Relaxed structures: TiNbN2

Biaxial strain was applied to TiNbN2 in the (001) plane. Positive strain is tensile. The atoms and the rest of the lattice relaxed, so that the only stress is the imposed one.

TiNbN2 (P4/mmm), unstable to distortion according to a learned potential, relaxed in vdW-DF-cx (VASP):
{"group": "P4/mmm", "cell": {"a": 3.071, "c": 4.317}, "sites": [["N", "1b", 0, 0, 0.5], ["N", "1c", 0.5, 0.5, 0], ["Nb", "1a", 0, 0, 0], ["Ti", "1d", 0.5, 0.5, 0.5]]}

TiNbN2 (P4/mmm), unstable to distortion according to a learned potential, relaxed in mBEEF (VASP):
{"group": "P4/mmm", "cell": {"a": 3.058, "c": 4.299}, "sites": [["N", "1b", 0, 0, 0.5], ["N", "1c", 0.5, 0.5, 0], ["Nb", "1a", 0, 0, 0], ["Ti", "1d", 0.5, 0.5, 0.5]]}

TiNbN2 (P4/mmm), unstable to distortion according to a learned potential, relaxed in HSE06 (VASP):
{"group": "P4/mmm", "cell": {"a": 3.043, "c": 4.295}, "sites": [["N", "1b", 0, 0, 0.5], ["N", "1c", 0.5, 0.5, 0], ["Nb", "1a", 0, 0, 0], ["Ti", "1d", 0.5, 0.5, 0.5]]}

TiNbN2 (P4/mmm), -1.6% biaxial strain in the (001) plane, relaxed in r2SCAN (VASP):
{"group": "P4/mmm", "cell": {"a": 3.022, "c": 4.356}, "sites": [["N", "1b", 0, 0, 0.5], ["N", "1c", 0.5, 0.5, 0], ["Nb", "1a", 0, 0, 0], ["Ti", "1d", 0.5, 0.5, 0.5]]}

TiNbN2 (P4/mmm), -1.6% biaxial strain in the (001) plane, relaxed in vdW-DF-cx (VASP):
{"group": "P4/mmm", "cell": {"a": 3.022, "c": 4.351}, "sites": [["N", "1b", 0, 0, 0.5], ["N", "1c", 0.5, 0.5, 0], ["Nb", "1a", 0, 0, 0], ["Ti", "1d", 0.5, 0.5, 0.5]]}

TiNbN2 (P4/mmm), -1.6% biaxial strain in the (001) plane, relaxed in mBEEF (VASP):
{"group": "P4/mmm", "cell": {"a": 3.009, "c": 4.338}, "sites": [["N", "1b", 0, 0, 0.5], ["N", "1c", 0.5, 0.5, 0], ["Nb", "1a", 0, 0, 0], ["Ti", "1d", 0.5, 0.5, 0.5]]}

TiNbN2 (P4/mmm), -1.6% biaxial strain in the (001) plane, relaxed in HSE06 (VASP):
{"group": "P4/mmm", "cell": {"a": 2.995, "c": 4.315}, "sites": [["N", "1b", 0, 0, 0.5], ["N", "1c", 0.5, 0.5, 0], ["Nb", "1a", 0, 0, 0], ["Ti", "1d", 0.5, 0.5, 0.5]]}

TiNbN2 (P4/mmm), -1.6% biaxial strain in the (001) plane, relaxed in LDA (SIESTA):
{"group": "P4/mmm", "cell": {"a": 2.987, "c": 4.304}, "sites": [["N", "1b", 0, 0, 0.5], ["N", "1c", 0.5, 0.5, 0], ["Nb", "1a", 0, 0, 0], ["Ti", "1d", 0.5, 0.5, 0.5]]}

TiNbN2 (P4/mmm), -0.8% biaxial strain in the (001) plane, relaxed in r2SCAN (VASP):
{"group": "P4/mmm", "cell": {"a": 3.046, "c": 4.337}, "sites": [["N", "1b", 0, 0, 0.5], ["N", "1c", 0.5, 0.5, 0], ["Nb", "1a", 0, 0, 0], ["Ti", "1d", 0.5, 0.5, 0.5]]}

TiNbN2 (P4/mmm), -0.8% biaxial strain in the (001) plane, relaxed in vdW-DF-cx (VASP):
{"group": "P4/mmm", "cell": {"a": 3.046, "c": 4.333}, "sites": [["N", "1b", 0, 0, 0.5], ["N", "1c", 0.5, 0.5, 0], ["Nb", "1a", 0, 0, 0], ["Ti", "1d", 0.5, 0.5, 0.5]]}

TiNbN2 (P4/mmm), -0.8% biaxial strain in the (001) plane, relaxed in mBEEF (VASP):
{"group": "P4/mmm", "cell": {"a": 3.033, "c": 4.318}, "sites": [["N", "1b", 0, 0, 0.5], ["N", "1c", 0.5, 0.5, 0], ["Nb", "1a", 0, 0, 0], ["Ti", "1d", 0.5, 0.5, 0.5]]}

TiNbN2 (P4/mmm), -0.8% biaxial strain in the (001) plane, relaxed in HSE06 (VASP):
{"group": "P4/mmm", "cell": {"a": 3.019, "c": 4.305}, "sites": [["N", "1b", 0, 0, 0.5], ["N", "1c", 0.5, 0.5, 0], ["Nb", "1a", 0, 0, 0], ["Ti", "1d", 0.5, 0.5, 0.5]]}

TiNbN2 (P4/mmm), -0.8% biaxial strain in the (001) plane, relaxed in LDA (SIESTA):
{"group": "P4/mmm", "cell": {"a": 3.011, "c": 4.289}, "sites": [["N", "1b", 0, 0, 0.5], ["N", "1c", 0.5, 0.5, 0], ["Nb", "1a", 0, 0, 0], ["Ti", "1d", 0.5, 0.5, 0.5]]}

TiNbN2 (P4/mmm), +0.8% biaxial strain in the (001) plane, relaxed in r2SCAN (VASP):
{"group": "P4/mmm", "cell": {"a": 3.096, "c": 4.303}, "sites": [["N", "1b", 0, 0, 0.5], ["N", "1c", 0.5, 0.5, 0], ["Nb", "1a", 0, 0, 0], ["Ti", "1d", 0.5, 0.5, 0.5]]}

TiNbN2 (P4/mmm), +0.8% biaxial strain in the (001) plane, relaxed in PBEsol (Quantum ESPRESSO):
{"group": "P4/mmm", "cell": {"a": 3.072, "c": 4.271}, "sites": [["N", "1b", 0, 0, 0.5], ["N", "1c", 0.5, 0.5, 0], ["Nb", "1a", 0, 0, 0], ["Ti", "1d", 0.5, 0.5, 0.5]]}

TiNbN2 (P4/mmm), +0.8% biaxial strain in the (001) plane, relaxed in vdW-DF-cx (VASP):
{"group": "P4/mmm", "cell": {"a": 3.095, "c": 4.304}, "sites": [["N", "1b", 0, 0, 0.5], ["N", "1c", 0.5, 0.5, 0], ["Nb", "1a", 0, 0, 0], ["Ti", "1d", 0.5, 0.5, 0.5]]}

TiNbN2 (P4/mmm), +0.8% biaxial strain in the (001) plane, relaxed in mBEEF (VASP):
{"group": "P4/mmm", "cell": {"a": 3.082, "c": 4.284}, "sites": [["N", "1b", 0, 0, 0.5], ["N", "1c", 0.5, 0.5, 0], ["Nb", "1a", 0, 0, 0], ["Ti", "1d", 0.5, 0.5, 0.5]]}

TiNbN2 (P4/mmm), +0.8% biaxial strain in the (001) plane, relaxed in HSE06 (VASP):
{"group": "P4/mmm", "cell": {"a": 3.068, "c": 4.285}, "sites": [["N", "1b", 0, 0, 0.5], ["N", "1c", 0.5, 0.5, 0], ["Nb", "1a", 0, 0, 0], ["Ti", "1d", 0.5, 0.5, 0.5]]}

TiNbN2 (P4/mmm), +0.8% biaxial strain in the (001) plane, relaxed in LDA (SIESTA):
{"group": "P4/mmm", "cell": {"a": 3.06, "c": 4.262}, "sites": [["N", "1b", 0, 0, 0.5], ["N", "1c", 0.5, 0.5, 0], ["Nb", "1a", 0, 0, 0], ["Ti", "1d", 0.5, 0.5, 0.5]]}

TiNbN2 (P4/mmm), +1.6% biaxial strain in the (001) plane, relaxed in r2SCAN (VASP):
{"group": "P4/mmm", "cell": {"a": 3.12, "c": 4.292}, "sites": [["N", "1b", 0, 0, 0.5], ["N", "1c", 0.5, 0.5, 0], ["Nb", "1a", 0, 0, 0], ["Ti", "1d", 0.5, 0.5, 0.5]]}

TiNbN2 (P4/mmm), +1.6% biaxial strain in the (001) plane, relaxed in PBEsol (Quantum ESPRESSO):
{"group": "P4/mmm", "cell": {"a": 3.096, "c": 4.261}, "sites": [["N", "1b", 0, 0, 0.5], ["N", "1c", 0.5, 0.5, 0], ["Nb", "1a", 0, 0, 0], ["Ti", "1d", 0.5, 0.5, 0.5]]}

TiNbN2 (P4/mmm), +1.6% biaxial strain in the (001) plane, relaxed in vdW-DF-cx (VASP):
{"group": "P4/mmm", "cell": {"a": 3.12, "c": 4.294}, "sites": [["N", "1b", 0, 0, 0.5], ["N", "1c", 0.5, 0.5, 0], ["Nb", "1a", 0, 0, 0], ["Ti", "1d", 0.5, 0.5, 0.5]]}

TiNbN2 (P4/mmm), +1.6% biaxial strain in the (001) plane, relaxed in mBEEF (VASP):
{"group": "P4/mmm", "cell": {"a": 3.106, "c": 4.273}, "sites": [["N", "1b", 0, 0, 0.5], ["N", "1c", 0.5, 0.5, 0], ["Nb", "1a", 0, 0, 0], ["Ti", "1d", 0.5, 0.5, 0.5]]}

TiNbN2 (P4/mmm), +1.6% biaxial strain in the (001) plane, relaxed in HSE06 (VASP):
{"group": "P4/mmm", "cell": {"a": 3.092, "c": 4.266}, "sites": [["N", "1b", 0, 0, 0.5], ["N", "1c", 0.5, 0.5, 0], ["Nb", "1a", 0, 0, 0], ["Ti", "1d", 0.5, 0.5, 0.5]]}

TiNbN2 (P4/mmm), +1.6% biaxial strain in the (001) plane, relaxed in LDA (SIESTA):
{"group": "P4/mmm", "cell": {"a": 3.084, "c": 4.252}, "sites": [["N", "1b", 0, 0, 0.5], ["N", "1c", 0.5, 0.5, 0], ["Nb", "1a", 0, 0, 0], ["Ti", "1d", 0.5, 0.5, 0.5]]}

TiNbN2 (P4/mmm), +1.6% biaxial strain in the (001) plane, other dimensions held, relaxed in r2SCAN (VASP):
{"group": "P4/mmm", "cell": {"a": 3.12, "c": 4.319}, "sites": [["N", "1b", 0, 0, 0.5], ["N", "1c", 0.5, 0.5, 0], ["Nb", "1a", 0, 0, 0], ["Ti", "1d", 0.5, 0.5, 0.5]]}

TiNbN2 (P4/mmm), +1.6% biaxial strain in the (001) plane, other dimensions held, relaxed in PBEsol (Quantum ESPRESSO):
{"group": "P4/mmm", "cell": {"a": 3.096, "c": 4.284}, "sites": [["N", "1b", 0, 0, 0.5], ["N", "1c", 0.5, 0.5, 0], ["Nb", "1a", 0, 0, 0], ["Ti", "1d", 0.5, 0.5, 0.5]]}

TiNbN2 (P4/mmm), +1.6% biaxial strain in the (001) plane, other dimensions held, relaxed in vdW-DF-cx (VASP):
{"group": "P4/mmm", "cell": {"a": 3.12, "c": 4.317}, "sites": [["N", "1b", 0, 0, 0.5], ["N", "1c", 0.5, 0.5, 0], ["Nb", "1a", 0, 0, 0], ["Ti", "1d", 0.5, 0.5, 0.5]]}

TiNbN2 (P4/mmm), +1.6% biaxial strain in the (001) plane, other dimensions held, relaxed in mBEEF (VASP):
{"group": "P4/mmm", "cell": {"a": 3.106, "c": 4.299}, "sites": [["N", "1b", 0, 0, 0.5], ["N", "1c", 0.5, 0.5, 0], ["Nb", "1a", 0, 0, 0], ["Ti", "1d", 0.5, 0.5, 0.5]]}

TiNbN2 (P4/mmm), +1.6% biaxial strain in the (001) plane, other dimensions held, relaxed in HSE06 (VASP):
{"group": "P4/mmm", "cell": {"a": 3.092, "c": 4.295}, "sites": [["N", "1b", 0, 0, 0.5], ["N", "1c", 0.5, 0.5, 0], ["Nb", "1a", 0, 0, 0], ["Ti", "1d", 0.5, 0.5, 0.5]]}

TiNbN2 (P4/mmm), +1.6% biaxial strain in the (001) plane, other dimensions held, relaxed in LDA (SIESTA):
{"group": "P4/mmm", "cell": {"a": 3.084, "c": 4.275}, "sites": [["N", "1b", 0, 0, 0.5], ["N", "1c", 0.5, 0.5, 0], ["Nb", "1a", 0, 0, 0], ["Ti", "1d", 0.5, 0.5, 0.5]]}
